Relaxed structures: TiPd3

In TiPd3, one Ti atom in 12 (site 2 of 2) was replaced by Mg, Pb or Bi. All runs used one cell of 48 atoms, in which the atoms and the lattice relaxed.

Mg substituting for Ti (site 2 of 2) in TiPd3 (P63/mmc), 1 in 12, relaxed in r2SCAN:
{"group": "P-62m", "cell": {"a": 9.556, "c": 8.969}, "sites": [["Mg", "1b", 0, 0, 0.5], ["Pd", "3f", 0, 0.8329, 0], ["Pd", "3g", 0, 0.5001, 0.5], ["Pd", "6i", 0, 0.1694, 0.2465], ["Pd", "6j", 0.1665, 0.667, 0], ["Pd", "6k", 0.1686, 0.3374, 0.5], ["Pd", "12l", 0.1665, 0.5011, 0.2496], ["Ti", "2d", "1/3", "2/3", 0.5], ["Ti", "3f", 0, 0.3309, 0], ["Ti", "6i", 0, 0.6674, 0.2512]]}

Mg substituting for Ti (site 2 of 2) in TiPd3 (P63/mmc), 1 in 12, relaxed in PBEsol:
{"group": "P-62m", "cell": {"a": 9.492, "c": 8.912}, "sites": [["Mg", "1b", 0, 0, 0.5], ["Pd", "3f", 0, 0.8332, 0], ["Pd", "3g", 0, 0.5, 0.5], ["Pd", "6i", 0, 0.1695, 0.2464], ["Pd", "6j", 0.1667, 0.6669, 0], ["Pd", "6k", 0.1684, 0.3374, 0.5], ["Pd", "12l", 0.1665, 0.5011, 0.2496], ["Ti", "2d", "1/3", "2/3", 0.5], ["Ti", "3f", 0, 0.3312, 0], ["Ti", "6i", 0, 0.6675, 0.2511]]}

Mg substituting for Ti (site 2 of 2) in TiPd3 (P63/mmc), 1 in 12, relaxed in HSE06:
{"group": "P-62m", "cell": {"a": 9.542, "c": 8.951}, "sites": [["Mg", "1b", 0, 0, 0.5], ["Pd", "3f", 0, 0.8327, 0], ["Pd", "3g", 0, 0.5002, 0.5], ["Pd", "6i", 0, 0.1698, 0.2461], ["Pd", "6j", 0.1664, 0.6673, 0], ["Pd", "6k", 0.1688, 0.8309, 0.5], ["Pd", "12l", 0.1664, 0.5014, 0.2495], ["Ti", "2d", "1/3", "2/3", 0.5], ["Ti", "3f", 0, 0.3301, 0], ["Ti", "6i", 0, 0.6672, 0.2511]]}

Pb substituting for Ti (site 2 of 2) in TiPd3 (P63/mmc), 1 in 12, relaxed in r2SCAN:
{"group": "P-62m", "cell": {"a": 9.578, "c": 9.021}, "sites": [["Pb", "1b", 0, 0, 0.5], ["Pd", "3f", 0, 0.8327, 0], ["Pd", "3g", 0, 0.5002, 0.5], ["Pd", "6i", 0, 0.1723, 0.2425], ["Pd", "6j", 0.1668, 0.6673, 0], ["Pd", "6k", 0.1708, 0.8291, 0.5], ["Pd", "12l", 0.1665, 0.5019, 0.2494], ["Ti", "2d", "1/3", "2/3", 0.5], ["Ti", "3f", 0, 0.3323, 0], ["Ti", "6i", 0, 0.6638, 0.2478]]}

Pb substituting for Ti (site 2 of 2) in TiPd3 (P63/mmc), 1 in 12, relaxed in PBEsol:
{"group": "P-62m", "cell": {"a": 9.513, "c": 8.957}, "sites": [["Pb", "1a", 0, 0, 0], ["Pd", "3f", 0, 0.5, 0], ["Pd", "3g", 0, 0.167, 0.5], ["Pd", "6i", 0, 0.828, 0.2573], ["Pd", "6j", 0.1704, 0.8291, 0], ["Pd", "6k", 0.167, 0.4998, 0.5], ["Pd", "12l", 0.1665, 0.6648, 0.2506], ["Ti", "2c", "1/3", "2/3", 0], ["Ti", "3g", 0, 0.6672, 0.5], ["Ti", "6i", 0, 0.3358, 0.252]]}

Pb substituting for Ti (site 2 of 2) in TiPd3 (P63/mmc), 1 in 12, relaxed in HSE06:
{"group": "P-62m", "cell": {"a": 9.559, "c": 9.006}, "sites": [["Pb", "1b", 0, 0, 0.5], ["Pd", "3f", 0, 0.8325, 0], ["Pd", "3g", 0, 0.5003, 0.5], ["Pd", "6i", 0, 0.1723, 0.2426], ["Pd", "6j", 0.1666, 0.6676, 0], ["Pd", "6k", 0.1706, 0.8288, 0.5], ["Pd", "12l", 0.1663, 0.5021, 0.2494], ["Ti", "2d", "1/3", "2/3", 0.5], ["Ti", "3f", 0, 0.3313, 0], ["Ti", "6i", 0, 0.6634, 0.2475]]}

Bi substituting for Ti (site 2 of 2) in TiPd3 (P63/mmc), 1 in 12, relaxed in r2SCAN:
{"group": "P-62m", "cell": {"a": 9.584, "c": 9.029}, "sites": [["Bi", "1a", 0, 0, 0], ["Pd", "3f", 0, 0.4998, 0], ["Pd", "3g", 0, 0.1673, 0.5], ["Pd", "6i", 0, 0.8268, 0.2584], ["Pd", "6j", 0.1711, 0.3423, 0], ["Pd", "6k", 0.1669, 0.4992, 0.5], ["Pd", "12l", 0.1664, 0.6641, 0.2506], ["Ti", "2c", "1/3", "2/3", 0], ["Ti", "3g", 0, 0.6672, 0.5], ["Ti", "6i", 0, 0.3365, 0.2526]]}

Bi substituting for Ti (site 2 of 2) in TiPd3 (P63/mmc), 1 in 12, relaxed in PBEsol:
{"group": "P-62m", "cell": {"a": 9.519, "c": 8.967}, "sites": [["Bi", "1b", 0, 0, 0.5], ["Pd", "3f", 0, 0.833, 0], ["Pd", "3g", 0, 0.5001, 0.5], ["Pd", "6i", 0, 0.1728, 0.242], ["Pd", "6j", 0.1671, 0.6676, 0], ["Pd", "6k", 0.1706, 0.3418, 0.5], ["Pd", "12l", 0.1665, 0.5021, 0.2494], ["Ti", "2d", "1/3", "2/3", 0.5], ["Ti", "3f", 0, 0.3334, 0], ["Ti", "6i", 0, 0.6638, 0.2476]]}

Bi substituting for Ti (site 2 of 2) in TiPd3 (P63/mmc), 1 in 12, relaxed in HSE06:
{"group": "P-62m", "cell": {"a": 9.566, "c": 9.01}, "sites": [["Bi", "1b", 0, 0, 0.5], ["Pd", "3f", 0, 0.8326, 0], ["Pd", "3g", 0, 0.5002, 0.5], ["Pd", "6i", 0, 0.1733, 0.2418], ["Pd", "6j", 0.1667, 0.668, 0], ["Pd", "6k", 0.1708, 0.8286, 0.5], ["Pd", "12l", 0.1662, 0.5026, 0.2494], ["Ti", "2d", "1/3", "2/3", 0.5], ["Ti", "3f", 0, 0.3318, 0], ["Ti", "6i", 0, 0.6631, 0.2471]]}
